Orthorhombic SnW3Se8 from first principles

This crystal was modelled from NbW3Se8 (Imm2; itself made from WSe2 by substitution) by replacing Nb by Sn.

The geometry is from r2SCAN+D3(BJ) (VASP, 500 eV cutoff) under symmetry constraints. Values from rev-vdW-DF2 (VASP) follow a separate relaxation.

Computing times, on virtual CPUs of a shared Intel Xeon server
Method | k-points | One run
r2SCAN+D3(BJ) (VASP) | 9×9×9 | 3.9 min on 12 CPUs
rev-vdW-DF2 (VASP) | 9×9×9 | 2.9 min on 12 CPUs
r2SCAN+rVV10 (VASP) | 9×9×9 | 8.4 min on 8 CPUs
One run is the wall time to compute the 12-atom cell from scratch, at fixed geometry with those k-points, plus any analysis of its bands, orbitals and charges, which differs between methods.

A machine-learned potential finds that this structure, once disturbed, distorts and gains at least 26 meV per atom. The density of states is a broadened average over interpolated bands, and can be 20% or more from the value at the Fermi level itself.

The crystal is orthorhombic (Imm2). Its primitive cell in POSCAR format:
SnW3Se8
1.0
-3.3642 0 0
0 0 -6.1221
1.6821 -12.8792 -3.061
Se Sn W
8 1 3
Direct
0.4347 0.2035 0.8693
0.1872 0.1485 0.3744
0.5653 0.0728 0.1307
0.3126 0.0226 0.6251
0.9349 0.7517 0.8698
0.6874 0.6477 0.3749
0.0651 0.6216 0.1302
0.8128 0.5229 0.6256
0 0.3448 0
0.7499 0.9164 0.4997
0.5 0.8315 0
0.2501 0.4161 0.5003

Formation energy (eV/atom): r2SCAN+D3(BJ) gives −0.353, rev-vdW-DF2 gives −0.303
Volume per atom (Å³): r2SCAN+D3(BJ) gives 22.10, rev-vdW-DF2 gives 22.18
Density of states within 0.4 eV of E_F (states/eV per atom): r2SCAN+D3(BJ) gives 0.21, rev-vdW-DF2 gives 0.24

It has no band gap in r2SCAN+D3(BJ), and the states at the Fermi level are mainly W d and Se p. The tight-binding model GFN1-xTB disagrees on the volume per atom, giving 19.44 Å³.